Relaxed structures: Ca2Br3Cl

In Ca2Br3Cl, one Ca atom in 8 (next to 5 Br and 1 Cl) was replaced by Cu, Ag or Bi. All runs used one cell of 24 atoms, in which the atoms and the lattice relaxed.

Ca2Br3Cl (Pm), relaxed in r2SCAN (VASP):
{"group": "Pm", "cell": {"a": 6.512, "b": 4.297, "c": 6.829, "beta": 92.03}, "sites": [["Br", "1a", 0.7335, 0, 0.6607], ["Br", "1b", 0.2381, 0.5, 0.8388], ["Br", "1b", 0.7667, 0.5, 0.1681], ["Ca", "1a", 0.0048, 0, 0.0081], ["Ca", "1b", 0.486, 0.5, 0.4915], ["Cl", "1a", 0.2709, 0, 0.3329]]}

Cu substituting for Ca (next to 5 Br and 1 Cl) in Ca2Br3Cl (Pm), 1 in 8, spin-polarized, relaxed in r2SCAN (VASP):
24
Lattice="6.3836 6.7686 0 6.4915 -6.8785 0 -6.4376 0.0549 -8.3787" pbc="T T T"
Br 5.027 1.002 -6.593
Br 1.403 5.816 -6.593
Ca 3.142 -3.493 -6.341
Ca 3.108 3.331 -6.322
Br 1.601 -1.038 -6.223
Br -1.572 1.098 -6.212
Ca 6.474 0.006 -4.299
Cl 1.763 -4.547 -4.162
Br 4.765 -2.376 -4.162
Cl 1.709 2.277 -4.217
Br 4.711 4.447 -4.217
Ca 0.036 0.061 -4.079
Br 8.039 -1.093 -2.156
Br 4.866 1.043 -2.167
Ca 3.162 -3.493 -2.056
Ca 3.089 3.331 -2.038
Br 5.081 -5.822 -1.786
Br 1.457 -1.008 -1.786
Cl 8.167 -4.581 0
Br 4.804 -2.362 0
Ca 6.458 0.011 0
Cl 8.11 2.219 0
Br 4.755 4.443 0
Cu 6.353 6.726 0

Cu substituting for Ca (next to 5 Br and 1 Cl) in Ca2Br3Cl (Pm), 1 in 8, spin-polarized, relaxed in PBEsol (GPAW):
24
Lattice="6.3037 6.6885 0 6.4099 -6.7968 0 -6.3568 0.0541 -8.3034" pbc="T T T"
Br 4.942 0.963 -6.538
Br 1.416 5.776 -6.54
Ca 3.098 -3.448 -6.289
Ca 3.064 3.293 -6.266
Br 1.606 -0.989 -6.17
Br -1.58 1.054 -6.15
Ca 6.395 0.008 -4.264
Cl 1.672 2.27 -4.176
Br 4.672 4.371 -4.178
Cl 1.725 -4.472 -4.127
Br 4.725 -2.371 -4.125
Ca 0.038 0.062 -4.04
Br 4.777 1 -2.153
Br 7.963 -1.044 -2.134
Ca 3.117 -3.45 -2.037
Ca 3.045 3.295 -2.014
Br 4.995 -5.779 -1.765
Br 1.469 -0.966 -1.763
Cl 8.046 -4.506 0
Br 4.771 -2.366 0
Ca 6.369 0.018 0
Cl 7.985 2.22 0
Br 4.728 4.363 0
Cu 6.263 6.629 0

Ag substituting for Ca (next to 5 Br and 1 Cl) in Ca2Br3Cl (Pm), 1 in 8, spin-polarized, relaxed in r2SCAN (VASP):
24
Lattice="6.404 6.7982 0 6.5492 -6.9443 0 -6.4766 0.0731 -8.422" pbc="T T T"
Br 4.979 1.018 -6.5
Br 1.48 5.839 -6.504
Ca 3.174 -3.528 -6.365
Br 1.59 -1.079 -6.277
Br -1.563 1.13 -6.262
Ca 3.111 3.343 -6.347
Ca 6.515 -0.016 -4.278
Cl 1.795 -4.6 -4.188
Br 4.778 -2.385 -4.187
Cl 1.723 2.271 -4.234
Br 4.705 4.486 -4.235
Ca 0.039 0.057 -4.144
Br 4.914 1.057 -2.161
Ca 3.184 -3.529 -2.075
Br 8.067 -1.152 -2.145
Ca 3.101 3.343 -2.057
Br 5.052 -5.853 -1.922
Br 1.552 -1.033 -1.918
Ag 6.555 -6.933 0
Cl 8.227 -4.592 0
Br 4.82 -2.397 0
Ca 6.495 -0.012 0
Cl 8.166 2.203 0
Br 4.762 4.396 0

Ag substituting for Ca (next to 5 Br and 1 Cl) in Ca2Br3Cl (Pm), 1 in 8, spin-polarized, relaxed in PBEsol (GPAW):
24
Lattice="6.3255 6.7179 0 6.4643 -6.8579 0 -6.3949 0.07 -8.3435" pbc="T T T"
Br 1.498 5.805 -6.454
Br 4.888 0.971 -6.448
Ca 3.128 -3.483 -6.311
Ca 3.071 3.303 -6.289
Br 1.588 -1.036 -6.221
Br -1.566 1.091 -6.194
Ca 6.437 -0.012 -4.244
Cl 1.689 2.263 -4.194
Br 4.663 4.414 -4.195
Cl 1.759 -4.525 -4.15
Br 4.732 -2.373 -4.148
Ca 0.042 0.058 -4.099
Ca 3.141 -3.485 -2.054
Br 7.983 -1.106 -2.123
Br 4.829 1.021 -2.15
Ca 3.058 3.305 -2.033
Br 4.958 -5.817 -1.896
Br 1.567 -0.983 -1.89
Cl 8.097 -4.512 0
Br 4.785 -2.395 0
Ag 0.002 0.003 0
Ca 6.403 -0.001 0
Cl 8.043 2.202 0
Br 4.736 4.312 0

Bi substituting for Ca (next to 5 Br and 1 Cl) in Ca2Br3Cl (Pm), 1 in 8, spin-polarized, relaxed in r2SCAN (VASP):
24
Lattice="6.2823 6.8322 0 6.5405 -7.0901 0 -6.4114 0.1289 -8.6612" pbc="T T T"
Br 1.687 -1.185 -6.565
Ca 3.141 -3.75 -6.505
Br -1.47 1.126 -6.489
Ca 2.986 3.535 -6.488
Br 1.323 5.837 -6.527
Br 5.022 1.364 -6.241
Br 4.701 -2.394 -4.399
Ca 0.16 -0.034 -4.398
Cl 1.731 2.248 -4.397
Cl 1.86 -4.713 -4.264
Ca 6.571 -0.163 -4.263
Br 4.572 4.567 -4.262
Br 5.151 -5.597 -2.42
Ca 3.115 -3.427 -2.173
Br 4.941 0.997 -2.172
Ca 3.012 3.211 -2.156
Br 8.098 -1.314 -2.096
Br 1.453 -1.124 -2.134
Cl 8.201 -4.73 0
Br 4.782 -2.439 0
Bi 11.911 -0.176 0
Ca 6.506 -0.088 0
Cl 8.26 2.075 0
Br 4.866 4.113 0

Bi substituting for Ca (next to 5 Br and 1 Cl) in Ca2Br3Cl (Pm), 1 in 8, spin-polarized, relaxed in PBEsol (GPAW):
24
Lattice="6.177 6.7949 0 6.4183 -7.0398 0 -6.2977 0.1224 -8.5708" pbc="T T T"
Br 1.68 -1.134 -6.499
Br 1.27 5.797 -6.483
Ca 3.077 -3.695 -6.445
Br -1.495 1.089 -6.413
Ca 2.933 3.498 -6.427
Br 4.958 1.371 -6.21
Ca 0.145 -0.02 -4.356
Br 4.618 -2.384 -4.339
Cl 1.702 2.239 -4.347
Cl 1.823 -4.679 -4.224
Ca 6.442 -0.143 -4.215
Br 4.498 4.534 -4.232
Br 5.078 -5.547 -2.361
Br 4.803 0.967 -2.158
Ca 3.053 -3.419 -2.144
Br 7.978 -1.257 -2.072
Br 1.39 -1.121 -2.088
Ca 2.956 3.222 -2.125
Cl 8.02 -4.658 0
Br 4.69 -2.412 0
Bi 11.826 -0.216 0
Ca 6.375 -0.068 0
Cl 8.113 2.066 0
Br 4.829 4.011 0
